Relaxed structures: LaLuP2

The Lu and La atoms of LaLuP2 were arranged in different patterns on the sites that they share. All patterns used one cell of 16 atoms with 8 of these sites, and the atoms and the lattice relaxed.

LaLuP2 (P4/mmm), P2/m order with 67% unlike pairs, relaxed in r2SCAN (VASP):
{"group": "P4/mmm", "cell": {"a": 4.125, "c": 5.816}, "sites": [["La", "1d", 0.5, 0.5, 0.5], ["Lu", "1a", 0, 0, 0], ["P", "1b", 0, 0, 0.5], ["P", "1c", 0.5, 0.5, 0]]}

LaLuP2 (P4/mmm), P2/m order with 67% unlike pairs, relaxed in PBEsol (GPAW):
{"group": "P4/mmm", "cell": {"a": 4.067, "c": 5.732}, "sites": [["La", "1d", 0.5, 0.5, 0.5], ["Lu", "1a", 0, 0, 0], ["P", "1b", 0, 0, 0.5], ["P", "1c", 0.5, 0.5, 0]]}

LaLuP2 (Imma), relaxed in PBEsol (GPAW):
{"group": "Imma", "cell": {"a": 8.107, "b": 11.469, "c": 8.101}, "sites": [["La", "4b", 0, 0, 0.5], ["La", "4d", 0.25, 0.25, 0.75], ["Lu", "4a", 0, 0, 0], ["Lu", "4c", 0.25, 0.25, 0.25], ["P", "4e", 0, 0.25, 0.0133], ["P", "4e", 0, 0.25, 0.4851], ["P", "8g", 0.25, 0.0072, 0.25]]}

LaLuP2 (R-3m), P2/m order with 50% unlike pairs, relaxed in r2SCAN (VASP):
{"group": "R-3m", "cell": {"a": 4.102, "c": 20.072}, "sites": [["La", "3a", 0, 0, 0], ["Lu", "3b", 0, 0, 0.5], ["P", "6c", 0, 0, 0.2433]]}

LaLuP2 (R-3m), P2/m order with 50% unlike pairs, relaxed in PBEsol (GPAW):
{"group": "R-3m", "cell": {"a": 4.046, "c": 19.786}, "sites": [["La", "3a", 0, 0, 0], ["Lu", "3b", 0, 0, 0.5], ["P", "6c", 0, 0, 0.243]]}
